Relaxed structures: NbO2

In NbO2, one Nb atom in 8 was replaced by Sb or Ta. All runs used one cell of 24 atoms, in which the atoms and the lattice relaxed.

NbO2 (I41/a), relaxed in PBEsol (VASP):
{"group": "I4_1/a", "origin": 2, "cell": {"a": 9.6, "c": 5.99}, "sites": [["Nb", "16f", 0.0124, 0.005, 0.2747], ["O", "16f", 0.1032, 0.4026, 0.0119], ["O", "16f", 0.1075, 0.3839, 0.4802]]}

Sb substituting for Nb in NbO2 (I41/a), 1 in 8, relaxed in PBEsol (VASP):
24
Lattice="0.0045 0.0123 -6.1376 4.8124 -4.818 -3.063 -4.8185 -4.8285 -3.0556" pbc="T T T"
Nb 0.06 -7.277 -10.161
O -1.288 -5.821 -9.83
Nb 2.34 -5.008 -8.598
Nb -2.404 -4.746 -8.552
O -1.006 -8.157 -8.486
O 0.952 -6.296 -8.405
O -1.027 -3.404 -8.278
O 1.414 -3.898 -7.034
O -1.521 -5.8 -6.931
O 3.246 -5.651 -6.929
O -3.401 -3.9 -6.827
Nb 0.092 -2.531 -6.805
Nb -0.119 -7.182 -6.72
O 0.986 -1.387 -5.496
O 1.02 -6.129 -5.449
O -0.947 -3.399 -5.391
O -1.1 -8.318 -5.317
Nb 2.492 -4.705 -5.29
Nb -2.374 -4.83 -5.198
O 3.47 -5.874 -4.01
O -3.47 -3.737 -3.923
O 1.43 -3.862 -3.821
Sb 0.013 -2.25 -3.727
O 1.129 -1.435 -2.036

Ta substituting for Nb in NbO2 (I41/a), 1 in 8, relaxed in PBEsol (VASP):
24
Lattice="0.001 -0.0008 -5.9927 4.8305 -4.8178 -2.9978 -4.7843 -4.7725 -2.9962" pbc="T T T"
O -0.989 -8.294 -11.111
Nb 0.171 -7.238 -9.881
O -1.249 -5.828 -9.633
Nb 2.383 -4.913 -8.409
Nb -2.358 -4.708 -8.396
O -0.94 -8.123 -8.316
O 1.014 -6.254 -8.171
O -1.438 -5.779 -6.802
O 1.484 -3.798 -6.824
O 3.358 -5.806 -6.691
O -3.312 -3.78 -6.67
Nb -0.091 -7.142 -6.604
Nb 0.159 -2.435 -6.617
O 1.062 -6.084 -5.378
O -1 -3.484 -5.337
Nb -2.428 -4.89 -5.08
Nb 2.484 -4.702 -5.091
O 1.016 -1.306 -5.059
O 3.562 -5.85 -3.863
O -3.505 -3.74 -3.853
Ta -0.132 -2.361 -3.847
O 1.309 -3.767 -3.667
O 0.977 -1.475 -2.343
O -0.967 -3.336 -2.192
